Hexagonal WV3C4 from first principles

WV3C4 was modelled from WMo3C4 (P-6m2; itself made from MoC by substitution) by replacing Mo by V.

We optimised the atoms and lattice with plane-wave r2SCAN, keeping the symmetry. For comparison we relaxed it with PBEsol.

Computing times, on virtual CPUs of a shared AMD EPYC server
Method | k-points | One run
r2SCAN | 7×7×13 | 42 s on 1 CPU
PBEsol | 7×7×13 | 35 s on 1 CPU
r2SCAN+D3(BJ)-ATM | 7×7×13 | 32 s on 1 CPU
HSE06 | 6×6×11 | 1.8 min on 4 CPUs
HSE12 | 6×6×11 | 95 s on 4 CPUs
One run is the wall time to compute the 8-atom cell from scratch, at fixed geometry with those k-points, plus any analysis of its bands, orbitals and charges, which differs between methods.

The formation energy's elemental references include diamond-cubic C. The resistivity is only the part that phonons cause in a perfect, ordered crystal, by the Boltzmann equation with harmonic phonons and no thermal expansion. In tests, half of 74 compounds measured 1.1 to 2 times r2SCAN's value, or 1.2 to 2.1 times PBEsol's, in part from their defects. A quarter measured more, carbides often several times as much, and a few about a third less than was computed. Spin-orbit coupling is left out, and can matter with W: in tests with Ta, W, Re, Ir and Pt, leaving it out put the resistivity 4 to 36% low. With a mean free path under about 3 nm a real metal's resistivity begins to saturate. That is left out, and may be why PBEsol puts titanium's and vanadium's about 25% high. Vanadium's is 60% high in r2SCAN, which makes its coupling too strong. The mean over directions is the inverse of the mean conductivity, and is near a polycrystal's value.

data_WV3C4
_symmetry_space_group_name_H-M 'P-6m2'
_symmetry_Int_Tables_number 187
_cell_length_a 5.706
_cell_length_b 5.706
_cell_length_c 2.708
_cell_angle_alpha 90
_cell_angle_beta 90
_cell_angle_gamma 120
loop_
_atom_site_label
_atom_site_fract_x
_atom_site_fract_y
_atom_site_fract_z
C1 0.1697 0.3393 0.5
C2 0.6667 0.3333 0.5
V1 0.5036 0.0071 0
W1 0 0 0

Property | Method and value
Formation energy (eV/atom) | r2SCAN gives −0.176, PBEsol gives −0.159
Volume per atom (Å³) | r2SCAN gives 9.54, PBEsol gives 9.36
Resistivity from phonons at 300 K (mean over directions), in μΩ cm | r2SCAN gives 60.0, PBEsol gives 47.5
Bulk modulus (GPa) | PBEsol gives 321

It has no band gap in r2SCAN, and the states at the Fermi level are mainly V d. It has none in HSE06 or HSE12 either.

At 0 K, r2SCAN finds no imaginary vibration in a supercell of 160 atoms.